Crystal record: Ge2Si5C5Sn2 (R3m)

The starting structure is that of SiC (F-43m), with 2/7 of the Si replaced by Sn and 2/7 of the C replaced by Ge in one ordered arrangement.

How was it computed?
r2SCAN: meta-GGA DFT (VASP), gave the structure
MACE-MPA-0: machine-learned potential, relaxed for itself

Computing times, on virtual CPUs of a shared Intel Xeon server
Method | k-points | One run
r2SCAN (VASP) | 10×10×10 | 2.7 min on 16 CPUs
rMS-RPBEl (VASP) | 10×10×10 | 4 min on 12 CPUs
MACE-MPA-0 | n/a | under 1 s on 1 CPU
One run is the wall time to compute the 14-atom cell from scratch, at fixed geometry with those k-points, plus any analysis of its bands, orbitals and charges, which differs between methods.

The formation energy's elemental references include diamond-cubic C. The density of states is a broadened average over interpolated bands, and can be 20% or more from the value at the Fermi level itself.

Where are the atoms?
data_Ge2Si5C5Sn2
_symmetry_space_group_name_H-M 'R3m'
_symmetry_Int_Tables_number 160
_cell_length_a 3.427
_cell_length_b 3.427
_cell_length_c 60.595
_cell_angle_alpha 90
_cell_angle_beta 90
_cell_angle_gamma 120
loop_
_atom_site_label
_atom_site_fract_x
_atom_site_fract_y
_atom_site_fract_z
C1 0 0 0.9963
C2 0 0 0.2894
C3 0 0 0.573
C4 0 0 0.1431
C5 0 0 0.4265
Si1 0 0 0.965
Si2 0 0 0.5423
Si3 0 0 0.8186
Si4 0 0 0.3958
Si5 0 0 0.672
Ge1 0 0 0.8576
Ge2 0 0 0.7111
Sn1 0 0 0.253
Sn2 0 0 0.1064

What does the calculation predict?
Property | Method and value
Formation energy (eV/atom) | r2SCAN gives 0.400, MACE-MPA-0 gives 0.368
Volume per atom (Å³) | r2SCAN gives 14.67, MACE-MPA-0 gives 14.94
Bulk modulus (GPa) | MACE-MPA-0 gives 112
Density of states within 0.4 eV of E_F (states/eV per atom) | r2SCAN gives 0.12

It has no band gap in r2SCAN.

What is known of its stability?
At 0 K, MACE-MPA-0 finds no imaginary vibration in a supercell of 56 atoms. In r2SCAN it is unstable against its elements.